Relaxed structures: In3AlAs4

Biaxial strain was applied to In3AlAs4 in the (0001) plane. Positive strain is tensile. The atoms and the rest of the lattice relaxed, so that the only stress is the imposed one.

In3AlAs4 (P3m1), relaxed in r2SCAN+D3(BJ)-ATM (our DFT code):
{"group": "P3m1", "cell": {"a": 4.214, "c": 13.891}, "sites": [["Al", "1b", "1/3", "2/3", 0.4999], ["As", "1b", "1/3", "2/3", 0.19], ["As", "1b", "1/3", "2/3", 0.6766], ["As", "1c", "2/3", "1/3", 0.4482], ["As", "1c", "2/3", "1/3", 0.9336], ["In", "1b", "1/3", "2/3", 0.0007], ["In", "1c", "2/3", "1/3", 0.2576], ["In", "1c", "2/3", "1/3", 0.7443]]}

In3AlAs4 (P3m1), -0.75% biaxial strain in the (0001) plane, relaxed in HSE06 (our DFT code):
{"group": "P3m1", "cell": {"a": 4.202, "c": 13.982}, "sites": [["Al", "1b", "1/3", "2/3", 0.5003], ["As", "1b", "1/3", "2/3", 0.1897], ["As", "1b", "1/3", "2/3", 0.6765], ["As", "1c", "2/3", "1/3", 0.4476], ["As", "1c", "2/3", "1/3", 0.9333], ["In", "1b", "1/3", "2/3", 0.0011], ["In", "1c", "2/3", "1/3", 0.2579], ["In", "1c", "2/3", "1/3", 0.7447]]}

In3AlAs4 (P3m1), -0.75% biaxial strain in the (0001) plane, relaxed in PBEsol (our DFT code):
{"group": "P3m1", "cell": {"a": 4.188, "c": 13.94}, "sites": [["Al", "1b", "1/3", "2/3", 0.4999], ["As", "1b", "1/3", "2/3", 0.1897], ["As", "1b", "1/3", "2/3", 0.6764], ["As", "1c", "2/3", "1/3", 0.4477], ["As", "1c", "2/3", "1/3", 0.9332], ["In", "1b", "1/3", "2/3", 0.0012], ["In", "1c", "2/3", "1/3", 0.2581], ["In", "1c", "2/3", "1/3", 0.7449]]}

In3AlAs4 (P3m1), -0.75% biaxial strain in the (0001) plane, relaxed in r2SCAN (our DFT code):
{"group": "P3m1", "cell": {"a": 4.199, "c": 13.994}, "sites": [["Al", "1b", "1/3", "2/3", 0.5003], ["As", "1b", "1/3", "2/3", 0.1896], ["As", "1b", "1/3", "2/3", 0.6762], ["As", "1c", "2/3", "1/3", 0.4478], ["As", "1c", "2/3", "1/3", 0.9331], ["In", "1b", "1/3", "2/3", 0.0012], ["In", "1c", "2/3", "1/3", 0.2581], ["In", "1c", "2/3", "1/3", 0.7448]]}

In3AlAs4 (P3m1), -0.75% biaxial strain in the (0001) plane, relaxed in LDA (VASP):
{"group": "P3m1", "cell": {"a": 4.156, "c": 13.837}, "sites": [["Al", "1b", "1/3", "2/3", 0.4998], ["As", "1b", "1/3", "2/3", 0.1896], ["As", "1b", "1/3", "2/3", 0.6767], ["As", "1c", "2/3", "1/3", 0.4473], ["As", "1c", "2/3", "1/3", 0.9334], ["In", "1b", "1/3", "2/3", 0.0012], ["In", "1c", "2/3", "1/3", 0.2579], ["In", "1c", "2/3", "1/3", 0.7451]]}

In3AlAs4 (P3m1), -0.75% biaxial strain in the (0001) plane, relaxed in r2SCAN+D3(BJ)-ATM (our DFT code):
{"group": "P3m1", "cell": {"a": 4.182, "c": 13.945}, "sites": [["Al", "1b", "1/3", "2/3", 0.5002], ["As", "1b", "1/3", "2/3", 0.1896], ["As", "1b", "1/3", "2/3", 0.676], ["As", "1c", "2/3", "1/3", 0.4478], ["As", "1c", "2/3", "1/3", 0.933], ["In", "1b", "1/3", "2/3", 0.0013], ["In", "1c", "2/3", "1/3", 0.2582], ["In", "1c", "2/3", "1/3", 0.7448]]}

In3AlAs4 (P3m1), +0.75% biaxial strain in the (0001) plane, relaxed in HSE06 (our DFT code):
{"group": "P3m1", "cell": {"a": 4.265, "c": 13.877}, "sites": [["Al", "1b", "1/3", "2/3", 0.4998], ["As", "1b", "1/3", "2/3", 0.1906], ["As", "1b", "1/3", "2/3", 0.6776], ["As", "1c", "2/3", "1/3", 0.4483], ["As", "1c", "2/3", "1/3", 0.9343], ["In", "1b", "1/3", "2/3", 0], ["In", "1c", "2/3", "1/3", 0.2567], ["In", "1c", "2/3", "1/3", 0.7438]]}

In3AlAs4 (P3m1), +0.75% biaxial strain in the (0001) plane, relaxed in PBEsol (our DFT code):
{"group": "P3m1", "cell": {"a": 4.251, "c": 13.83}, "sites": [["Al", "1b", "1/3", "2/3", 0.4993], ["As", "1b", "1/3", "2/3", 0.1906], ["As", "1b", "1/3", "2/3", 0.6775], ["As", "1c", "2/3", "1/3", 0.4484], ["As", "1c", "2/3", "1/3", 0.9343], ["In", "1b", "1/3", "2/3", 0.0001], ["In", "1c", "2/3", "1/3", 0.2569], ["In", "1c", "2/3", "1/3", 0.7439]]}

In3AlAs4 (P3m1), +0.75% biaxial strain in the (0001) plane, relaxed in r2SCAN (our DFT code):
{"group": "P3m1", "cell": {"a": 4.263, "c": 13.889}, "sites": [["Al", "1b", "1/3", "2/3", 0.4999], ["As", "1b", "1/3", "2/3", 0.1905], ["As", "1b", "1/3", "2/3", 0.6773], ["As", "1c", "2/3", "1/3", 0.4484], ["As", "1c", "2/3", "1/3", 0.9341], ["In", "1b", "1/3", "2/3", 0.0001], ["In", "1c", "2/3", "1/3", 0.2569], ["In", "1c", "2/3", "1/3", 0.7439]]}

In3AlAs4 (P3m1), +0.75% biaxial strain in the (0001) plane, relaxed in LDA (VASP):
{"group": "P3m1", "cell": {"a": 4.219, "c": 13.725}, "sites": [["Al", "1b", "1/3", "2/3", 0.4992], ["As", "1b", "1/3", "2/3", 0.1905], ["As", "1b", "1/3", "2/3", 0.6779], ["As", "1c", "2/3", "1/3", 0.4481], ["As", "1c", "2/3", "1/3", 0.9344], ["In", "1b", "1/3", "2/3", 0.0001], ["In", "1c", "2/3", "1/3", 0.2567], ["In", "1c", "2/3", "1/3", 0.7441]]}

In3AlAs4 (P3m1), +0.75% biaxial strain in the (0001) plane, relaxed in r2SCAN+D3(BJ)-ATM (our DFT code):
{"group": "P3m1", "cell": {"a": 4.246, "c": 13.838}, "sites": [["Al", "1b", "1/3", "2/3", 0.4997], ["As", "1b", "1/3", "2/3", 0.1905], ["As", "1b", "1/3", "2/3", 0.6772], ["As", "1c", "2/3", "1/3", 0.4485], ["As", "1c", "2/3", "1/3", 0.9341], ["In", "1b", "1/3", "2/3", 0.0001], ["In", "1c", "2/3", "1/3", 0.257], ["In", "1c", "2/3", "1/3", 0.7439]]}

In3AlAs4 (P3m1), +1.5% biaxial strain in the (0001) plane, relaxed in HSE06 (our DFT code):
{"group": "P3m1", "cell": {"a": 4.297, "c": 13.827}, "sites": [["Al", "1b", "1/3", "2/3", 0.4996], ["As", "1b", "1/3", "2/3", 0.191], ["As", "1b", "1/3", "2/3", 0.6782], ["As", "1c", "2/3", "1/3", 0.4485], ["As", "1c", "2/3", "1/3", 0.9347], ["In", "1b", "1/3", "2/3", 0.9995], ["In", "1c", "2/3", "1/3", 0.2561], ["In", "1c", "2/3", "1/3", 0.7433]]}

In3AlAs4 (P3m1), +1.5% biaxial strain in the (0001) plane, relaxed in PBEsol (our DFT code):
{"group": "P3m1", "cell": {"a": 4.283, "c": 13.783}, "sites": [["Al", "1b", "1/3", "2/3", 0.4991], ["As", "1b", "1/3", "2/3", 0.191], ["As", "1b", "1/3", "2/3", 0.6781], ["As", "1c", "2/3", "1/3", 0.4488], ["As", "1c", "2/3", "1/3", 0.9347], ["In", "1b", "1/3", "2/3", 0.9996], ["In", "1c", "2/3", "1/3", 0.2564], ["In", "1c", "2/3", "1/3", 0.7434]]}

In3AlAs4 (P3m1), +1.5% biaxial strain in the (0001) plane, relaxed in r2SCAN (our DFT code):
{"group": "P3m1", "cell": {"a": 4.294, "c": 13.839}, "sites": [["Al", "1b", "1/3", "2/3", 0.4997], ["As", "1b", "1/3", "2/3", 0.1908], ["As", "1b", "1/3", "2/3", 0.6779], ["As", "1c", "2/3", "1/3", 0.4487], ["As", "1c", "2/3", "1/3", 0.9346], ["In", "1b", "1/3", "2/3", 0.9996], ["In", "1c", "2/3", "1/3", 0.2563], ["In", "1c", "2/3", "1/3", 0.7435]]}

In3AlAs4 (P3m1), +1.5% biaxial strain in the (0001) plane, relaxed in LDA (VASP):
{"group": "P3m1", "cell": {"a": 4.25, "c": 13.673}, "sites": [["Al", "1b", "1/3", "2/3", 0.499], ["As", "1b", "1/3", "2/3", 0.1909], ["As", "1b", "1/3", "2/3", 0.6784], ["As", "1c", "2/3", "1/3", 0.4485], ["As", "1c", "2/3", "1/3", 0.9349], ["In", "1b", "1/3", "2/3", 0.9996], ["In", "1c", "2/3", "1/3", 0.2561], ["In", "1c", "2/3", "1/3", 0.7437]]}

In3AlAs4 (P3m1), +1.5% biaxial strain in the (0001) plane, relaxed in r2SCAN+D3(BJ)-ATM (our DFT code):
{"group": "P3m1", "cell": {"a": 4.277, "c": 13.787}, "sites": [["Al", "1b", "1/3", "2/3", 0.4995], ["As", "1b", "1/3", "2/3", 0.1909], ["As", "1b", "1/3", "2/3", 0.6778], ["As", "1c", "2/3", "1/3", 0.4488], ["As", "1c", "2/3", "1/3", 0.9346], ["In", "1b", "1/3", "2/3", 0.9996], ["In", "1c", "2/3", "1/3", 0.2564], ["In", "1c", "2/3", "1/3", 0.7434]]}

In3AlAs4 (P3m1), +1.5% biaxial strain in the (0001) plane, other dimensions held, relaxed in HSE06 (our DFT code):
{"group": "P3m1", "cell": {"a": 4.297, "c": 13.929}, "sites": [["Al", "1b", "1/3", "2/3", 0.5], ["As", "1b", "1/3", "2/3", 0.1907], ["As", "1b", "1/3", "2/3", 0.6779], ["As", "1c", "2/3", "1/3", 0.4482], ["As", "1c", "2/3", "1/3", 0.9344], ["In", "1b", "1/3", "2/3", 0.9998], ["In", "1c", "2/3", "1/3", 0.2564], ["In", "1c", "2/3", "1/3", 0.7436]]}

In3AlAs4 (P3m1), +1.5% biaxial strain in the (0001) plane, other dimensions held, relaxed in PBEsol (our DFT code):
{"group": "P3m1", "cell": {"a": 4.283, "c": 13.884}, "sites": [["Al", "1b", "1/3", "2/3", 0.4994], ["As", "1b", "1/3", "2/3", 0.1907], ["As", "1b", "1/3", "2/3", 0.6778], ["As", "1c", "2/3", "1/3", 0.4484], ["As", "1c", "2/3", "1/3", 0.9344], ["In", "1b", "1/3", "2/3", 0.9999], ["In", "1c", "2/3", "1/3", 0.2567], ["In", "1c", "2/3", "1/3", 0.7437]]}

In3AlAs4 (P3m1), +1.5% biaxial strain in the (0001) plane, other dimensions held, relaxed in r2SCAN (our DFT code):
{"group": "P3m1", "cell": {"a": 4.294, "c": 13.941}, "sites": [["Al", "1b", "1/3", "2/3", 0.5], ["As", "1b", "1/3", "2/3", 0.1906], ["As", "1b", "1/3", "2/3", 0.6776], ["As", "1c", "2/3", "1/3", 0.4483], ["As", "1c", "2/3", "1/3", 0.9343], ["In", "1b", "1/3", "2/3", 0.9999], ["In", "1c", "2/3", "1/3", 0.2566], ["In", "1c", "2/3", "1/3", 0.7437]]}

In3AlAs4 (P3m1), +1.5% biaxial strain in the (0001) plane, other dimensions held, relaxed in LDA (VASP):
{"group": "P3m1", "cell": {"a": 4.25, "c": 13.781}, "sites": [["Al", "1b", "1/3", "2/3", 0.4993], ["As", "1b", "1/3", "2/3", 0.1906], ["As", "1b", "1/3", "2/3", 0.6781], ["As", "1c", "2/3", "1/3", 0.4481], ["As", "1c", "2/3", "1/3", 0.9346], ["In", "1b", "1/3", "2/3", 0.9999], ["In", "1c", "2/3", "1/3", 0.2564], ["In", "1c", "2/3", "1/3", 0.744]]}

In3AlAs4 (P3m1), +1.5% biaxial strain in the (0001) plane, other dimensions held, relaxed in r2SCAN+D3(BJ)-ATM (our DFT code):
{"group": "P3m1", "cell": {"a": 4.277, "c": 13.891}, "sites": [["Al", "1b", "1/3", "2/3", 0.4999], ["As", "1b", "1/3", "2/3", 0.1906], ["As", "1b", "1/3", "2/3", 0.6775], ["As", "1c", "2/3", "1/3", 0.4484], ["As", "1c", "2/3", "1/3", 0.9343], ["In", "1b", "1/3", "2/3", 0.9999], ["In", "1c", "2/3", "1/3", 0.2567], ["In", "1c", "2/3", "1/3", 0.7437]]}
